Hf2Ta3NbC6 (Cm)

Hf2Ta3NbC6 was derived from Hf2Ta3MoC6 (Cm; itself made from TaC by substitution) by replacing Mo by Nb.

Method
Structure relaxed by PBE in the program VASP. Relaxed separately: the machine-learned potential MACE-MPA-0.

Computing times, on virtual CPUs of a shared server
Method | k-points | One run
PBE (VASP) | 10×5×10 | 3.6 min on 6 CPUs
MACE-MPA-0 | n/a | under 1 s on 1 CPU
One run is the wall time to compute the 12-atom cell from scratch, at fixed geometry with those k-points, plus any analysis of its bands, orbitals and charges, which differs between methods.

The density of states is a broadened average over interpolated bands, and can be 20% or more from the value at the Fermi level itself. The formation energy's elemental references include diamond-cubic C.

Structure
data_Hf2Ta3NbC6
_symmetry_space_group_name_H-M 'Cm'
_symmetry_Int_Tables_number 8
_cell_length_a 13.941
_cell_length_b 3.206
_cell_length_c 6.414
_cell_angle_alpha 90
_cell_angle_beta 103.31
_cell_angle_gamma 90
loop_
_atom_site_label
_atom_site_fract_x
_atom_site_fract_y
_atom_site_fract_z
C1 0.832 0 0.4163
C2 0.831 0 0.9151
C3 0.1689 0 0.0812
C4 0.169 0 0.5878
C5 0.5 0 0.7504
C6 0.4989 0 0.249
Nb1 0.6669 0 0.3331
Hf1 0 0 0.0006
Hf2 0.0006 0 0.4997
Ta1 0.3328 0 0.6636
Ta2 0.3332 0 0.1694
Ta3 0.6667 0 0.8338

Properties
Property | Method and value
Formation energy (eV/atom) | PBE gives −0.774, MACE-MPA-0 gives −0.786
Volume per atom (Å³) | PBE gives 11.62, MACE-MPA-0 gives 11.63
Bulk modulus (GPa) | MACE-MPA-0 gives 333
Density of states within 0.4 eV of E_F (states/eV per atom) | PBE gives 0.30

It has no band gap in PBE.

Stability
At 0 K, MACE-MPA-0 finds no imaginary vibration in a supercell of 24 atoms.